Relaxed structures: Zn4STe3

In Zn4STe3, one Te atom in 12 (site 1 of 2) was replaced by Se or Sb. All runs used one cell of 32 atoms, in which the atoms and the lattice relaxed.

Se substituting for Te (site 1 of 2) in Zn4STe3 (Amm2), 1 in 12, relaxed in r2SCAN:
32
Lattice="-8.3705 0 0 4.1852 -8.3654 0.0012 0 -0.0017 11.8056" pbc="T T T"
Te -2.093 -6.262 1.473
Te 2.093 -6.262 1.476
Te -6.278 -2.127 1.462
Te -2.093 -2.077 1.482
Zn -6.278 -0.014 2.937
Zn 2.093 -8.342 2.991
Zn -2.093 -4.179 3.133
Zn 2.093 -4.204 3.159
Te -4.165 -8.352 4.48
Te -0.02 -8.352 4.48
S -4.167 -4.205 4.452
S -0.019 -4.205 4.452
Zn -4.182 -2.255 5.81
Zn -0.003 -2.255 5.81
Zn -4.097 -6.124 5.894
Zn -0.088 -6.124 5.894
Se -2.093 -6.289 7.368
Te 2.093 -6.277 7.38
Te -6.278 -2.054 7.376
Te -2.093 -2.114 7.38
Zn -2.093 -4.301 8.761
Zn -2.093 -8.274 8.947
Zn -6.278 -4.164 8.866
Zn -2.093 -0.001 9.025
S -4.172 -8.347 10.294
S -0.014 -8.347 10.294
Te -4.158 -4.194 10.329
Te -0.028 -4.194 10.329
Zn -4.186 -6.433 11.708
Zn 0.001 -6.433 11.708
Zn -4.18 -1.925 11.688
Zn -0.006 -1.925 11.688

Se substituting for Te (site 1 of 2) in Zn4STe3 (Amm2), 1 in 12, relaxed in PBEsol:
32
Lattice="-8.3075 0 0 4.1537 -8.3052 0.0005 0 -0.0007 11.7181" pbc="T T T"
Te -6.231 -2.117 1.45
Te -2.077 -6.214 1.461
Te 2.077 -6.214 1.464
Te -2.077 -2.063 1.471
Zn -6.231 -0.015 2.912
Zn 2.077 -8.281 2.97
Zn 2.077 -4.174 3.14
Zn -2.077 -4.148 3.112
Te -4.132 -8.292 4.449
Te -0.021 -8.292 4.449
S -4.136 -4.175 4.415
S -0.018 -4.175 4.415
Zn -4.066 -6.076 5.848
Zn -0.088 -6.076 5.848
Zn -4.15 -2.242 5.765
Zn -0.003 -2.242 5.765
Se -2.077 -6.247 7.312
Te 2.077 -6.233 7.324
Te -2.077 -2.094 7.327
Te -6.231 -2.037 7.32
Zn -2.077 -4.27 8.694
Zn -6.231 -4.134 8.802
Zn -2.077 -8.214 8.883
Zn 2.077 -8.305 8.963
S -4.14 -8.286 10.213
S -0.014 -8.286 10.213
Te -4.124 -4.161 10.256
Te -0.03 -4.161 10.256
Zn -4.155 -6.389 11.619
Zn 0.001 -6.389 11.619
Zn -4.147 -1.906 11.6
Zn -0.006 -1.906 11.6

Sb substituting for Te (site 1 of 2) in Zn4STe3 (Amm2), 1 in 12, relaxed in r2SCAN:
32
Lattice="-8.3258 0 0 4.1629 -8.4314 0.0165 0 -0.0234 11.9122" pbc="T T T"
Te -2.081 -6.323 1.506
Te 2.081 -6.316 1.506
Te -6.244 -2.116 1.491
Te -2.081 -2.13 1.498
Zn -2.081 -8.435 2.995
Zn 2.081 -8.434 2.979
Zn -6.244 -4.212 3.151
Zn -2.081 -4.22 3.16
S -4.168 -4.213 4.452
S 0.005 -4.213 4.452
Te -4.158 -0.012 4.508
Te -0.005 -0.012 4.508
Zn -4.096 -6.144 5.855
Zn -0.067 -6.144 5.855
Zn -4.165 -2.29 5.874
Zn 0.002 -2.29 5.874
Te 2.081 -6.361 7.448
Sb -2.081 -6.353 7.493
Te -6.244 -2.138 7.46
Te -2.081 -2.105 7.462
Zn -2.081 -4.252 8.912
Zn 2.081 -4.252 8.937
Zn -2.081 -8.401 9.083
Zn -2.081 -0.023 9.131
S -4.151 -0.034 10.43
S -0.012 -0.034 10.43
Te -4.159 -4.238 10.471
Te -0.003 -4.238 10.471
Zn -4.163 -6.522 11.819
Zn 0.001 -6.522 11.819
Zn -4.16 -1.959 11.817
Zn -0.003 -1.959 11.817

Sb substituting for Te (site 1 of 2) in Zn4STe3 (Amm2), 1 in 12, relaxed in PBEsol:
32
Lattice="-8.256 0 0 4.128 -8.3697 0.01 0 -0.0141 11.8245" pbc="T T T"
Te -2.064 -6.273 1.491
Te 2.064 -6.265 1.488
Te -6.192 -2.098 1.482
Te -2.064 -2.118 1.483
Zn -2.064 -0.006 2.935
Zn -6.192 -0.003 2.962
Zn -6.192 -4.178 3.126
Zn -2.064 -4.188 3.136
S -4.133 -4.177 4.414
S 0.005 -4.177 4.414
Te -4.119 -0.005 4.482
Te -0.009 -0.005 4.482
Zn -4.062 -6.091 5.806
Zn -0.066 -6.091 5.806
Zn -4.13 -2.273 5.827
Zn 0.002 -2.273 5.827
Sb -2.064 -6.304 7.435
Te 2.064 -6.313 7.385
Te -6.192 -2.114 7.405
Te -2.064 -2.081 7.407
Zn -2.064 -4.217 8.843
Zn 2.064 -4.221 8.865
Zn -2.064 -8.339 9.017
Zn -2.064 -0.013 9.063
S -4.119 -0.024 10.349
S -0.009 -0.024 10.349
Te -4.126 -4.195 10.395
Te -0.002 -4.195 10.395
Zn -4.128 -6.467 11.724
Zn 0 -6.467 11.724
Zn -4.127 -1.933 11.727
Zn -0.001 -1.933 11.727
